Relaxed structures: CoAg

In CoAg, one Co atom in 16 was replaced by Mn, Zn or Ru. All runs used one cell of 32 atoms, in which the atoms and the lattice relaxed.

CoAg (R-3m), spin-polarized, relaxed in PBEsol:
{"group": "R-3m", "cell": {"a": 2.671, "c": 13.327}, "sites": [["Ag", "3a", 0, 0, 0], ["Co", "3b", 0, 0, 0.5]]}

Mn substituting for Co in CoAg (R-3m), 1 in 16, spin-polarized, relaxed in PBEsol:
{"group": "R-3m", "cell": {"a": 10.705, "c": 13.359}, "sites": [["Ag", "3b", 0, 0, 0.5], ["Ag", "9d", 0, 0.5, 0.5], ["Ag", "18g", 0, 0.2492, 0.5], ["Ag", "18h", 0.0838, 0.1677, 0.1662], ["Co", "9e", 0, 0.5, 0], ["Co", "18f", 0, 0.258, 0], ["Co", "18h", 0.0822, 0.1644, 0.6672], ["Mn", "3a", 0, 0, 0]]}

Zn substituting for Co in CoAg (R-3m), 1 in 16, spin-polarized, relaxed in PBEsol:
{"group": "R-3m", "cell": {"a": 10.713, "c": 13.342}, "sites": [["Ag", "3b", 0, 0, 0.5], ["Ag", "9d", 0, 0.5, 0.5], ["Ag", "18g", 0, 0.2489, 0.5], ["Ag", "18h", 0.0839, 0.1679, 0.1644], ["Co", "9e", 0, 0.5, 0], ["Co", "18f", 0, 0.2607, 0], ["Co", "18h", 0.0806, 0.1611, 0.6677], ["Zn", "3a", 0, 0, 0]]}

Ru substituting for Co in CoAg (R-3m), 1 in 16, spin-polarized, relaxed in PBEsol:
{"group": "R-3m", "cell": {"a": 10.691, "c": 13.41}, "sites": [["Ag", "3b", 0, 0, 0.5], ["Ag", "9d", 0, 0.5, 0.5], ["Ag", "18g", 0, 0.25, 0.5], ["Ag", "18h", 0.0836, 0.1673, 0.1703], ["Co", "9e", 0, 0.5, 0], ["Co", "18f", 0, 0.2511, 0], ["Co", "18h", 0.0857, 0.1714, 0.6657], ["Ru", "3a", 0, 0, 0]]}
